Relaxed structures: Rh2Pd3Pt3

In Rh2Pd3Pt3, every Rh atom was replaced by Ru or W. Each began in the structure of Rh2Pd3Pt3, and the atoms and the lattice relaxed within its symmetry.

Rh2Pd3Pt3 (C222), relaxed in PBEsol+SOC (our DFT code):
{"group": "C222", "cell": {"a": 5.472, "b": 7.709, "c": 5.479}, "sites": [["Pd", "2b", 0, 0.5, 0], ["Pd", "4k", 0.25, 0.25, 0.2494], ["Pt", "2d", 0, 0, 0.5], ["Pt", "4k", 0.25, 0.25, 0.7494], ["Rh", "2a", 0, 0, 0], ["Rh", "2c", 0, 0.5, 0.5]]}

Rh2Pd3Pt3 (C222), relaxed in HSE06 (our DFT code):
{"group": "C222", "cell": {"a": 5.526, "b": 7.659, "c": 5.509}, "sites": [["Pd", "2b", 0, 0.5, 0], ["Pd", "4k", 0.25, 0.25, 0.249], ["Pt", "2d", 0, 0, 0.5], ["Pt", "4k", 0.25, 0.25, 0.7488], ["Rh", "2a", 0, 0, 0], ["Rh", "2c", 0, 0.5, 0.5]]}

Rh2Pd3Pt3 (C222), relaxed in HISS (our DFT code):
{"group": "C222", "cell": {"a": 5.574, "b": 7.548, "c": 5.511}, "sites": [["Pd", "2b", 0, 0.5, 0], ["Pd", "4k", 0.25, 0.25, 0.2489], ["Pt", "2d", 0, 0, 0.5], ["Pt", "4k", 0.25, 0.25, 0.7489], ["Rh", "2a", 0, 0, 0], ["Rh", "2c", 0, 0.5, 0.5]]}

Ru2Pd3Pt3 (C222), relaxed in PBEsol (VASP):
{"group": "C222", "cell": {"a": 5.455, "b": 7.7, "c": 5.461}, "sites": [["Pd", "2b", 0, 0.5, 0], ["Pd", "4k", 0.25, 0.25, 0.249], ["Pt", "2d", 0, 0, 0.5], ["Pt", "4k", 0.25, 0.25, 0.7501], ["Ru", "2a", 0, 0, 0], ["Ru", "2c", 0, 0.5, 0.5]]}

Ru2Pd3Pt3 (C222), relaxed in PBEsol+SOC (our DFT code):
{"group": "C222", "cell": {"a": 5.458, "b": 7.708, "c": 5.46}, "sites": [["Pd", "2b", 0, 0.5, 0], ["Pd", "4k", 0.25, 0.25, 0.249], ["Pt", "2d", 0, 0, 0.5], ["Pt", "4k", 0.25, 0.25, 0.7499], ["Ru", "2a", 0, 0, 0], ["Ru", "2c", 0, 0.5, 0.5]]}

Ru2Pd3Pt3 (C222), relaxed in r2SCAN+SOC (our DFT code):
{"group": "C222", "cell": {"a": 5.492, "b": 7.75, "c": 5.495}, "sites": [["Pd", "2b", 0, 0.5, 0], ["Pd", "4k", 0.25, 0.25, 0.2488], ["Pt", "2d", 0, 0, 0.5], ["Pt", "4k", 0.25, 0.25, 0.7497], ["Ru", "2a", 0, 0, 0], ["Ru", "2c", 0, 0.5, 0.5]]}

Ru2Pd3Pt3 (C222), relaxed in HISS (our DFT code):
{"group": "C222", "cell": {"a": 5.424, "b": 7.818, "c": 5.429}, "sites": [["Pd", "2b", 0, 0.5, 0], ["Pd", "4k", 0.25, 0.25, 0.2486], ["Pt", "2d", 0, 0, 0.5], ["Pt", "4k", 0.25, 0.25, 0.7495], ["Ru", "2a", 0, 0, 0], ["Ru", "2c", 0, 0.5, 0.5]]}

W2Pd3Pt3 (C222), relaxed in r2SCAN (VASP):
{"group": "C222", "cell": {"a": 5.481, "b": 7.995, "c": 5.488}, "sites": [["Pd", "2b", 0, 0.5, 0], ["Pd", "4k", 0.25, 0.25, 0.2487], ["Pt", "2d", 0, 0, 0.5], ["Pt", "4k", 0.25, 0.25, 0.7511], ["W", "2a", 0, 0, 0], ["W", "2c", 0, 0.5, 0.5]]}

W2Pd3Pt3 (C222), relaxed in PBEsol (VASP):
{"group": "C222", "cell": {"a": 5.451, "b": 7.933, "c": 5.457}, "sites": [["Pd", "2b", 0, 0.5, 0], ["Pd", "4k", 0.25, 0.25, 0.2488], ["Pt", "2d", 0, 0, 0.5], ["Pt", "4k", 0.25, 0.25, 0.7512], ["W", "2a", 0, 0, 0], ["W", "2c", 0, 0.5, 0.5]]}

W2Pd3Pt3 (C222), relaxed in PBEsol+SOC (our DFT code):
{"group": "C222", "cell": {"a": 5.456, "b": 7.919, "c": 5.459}, "sites": [["Pd", "2b", 0, 0.5, 0], ["Pd", "4k", 0.25, 0.25, 0.2486], ["Pt", "2d", 0, 0, 0.5], ["Pt", "4k", 0.25, 0.25, 0.751], ["W", "2a", 0, 0, 0], ["W", "2c", 0, 0.5, 0.5]]}

W2Pd3Pt3 (C222), relaxed in r2SCAN+SOC (our DFT code):
{"group": "C222", "cell": {"a": 5.478, "b": 7.971, "c": 5.483}, "sites": [["Pd", "2b", 0, 0.5, 0], ["Pd", "4k", 0.25, 0.25, 0.2484], ["Pt", "2d", 0, 0, 0.5], ["Pt", "4k", 0.25, 0.25, 0.7508], ["W", "2a", 0, 0, 0], ["W", "2c", 0, 0.5, 0.5]]}

W2Pd3Pt3 (C222), relaxed in HSE06 (our DFT code):
{"group": "C222", "cell": {"a": 5.451, "b": 7.967, "c": 5.46}, "sites": [["Pd", "2b", 0, 0.5, 0], ["Pd", "4k", 0.25, 0.25, 0.2486], ["Pt", "2d", 0, 0, 0.5], ["Pt", "4k", 0.25, 0.25, 0.751], ["W", "2a", 0, 0, 0], ["W", "2c", 0, 0.5, 0.5]]}

W2Pd3Pt3 (C222), relaxed in HISS (our DFT code):
{"group": "C222", "cell": {"a": 5.43, "b": 7.959, "c": 5.439}, "sites": [["Pd", "2b", 0, 0.5, 0], ["Pd", "4k", 0.25, 0.25, 0.2485], ["Pt", "2d", 0, 0, 0.5], ["Pt", "4k", 0.25, 0.25, 0.7509], ["W", "2a", 0, 0, 0], ["W", "2c", 0, 0.5, 0.5]]}
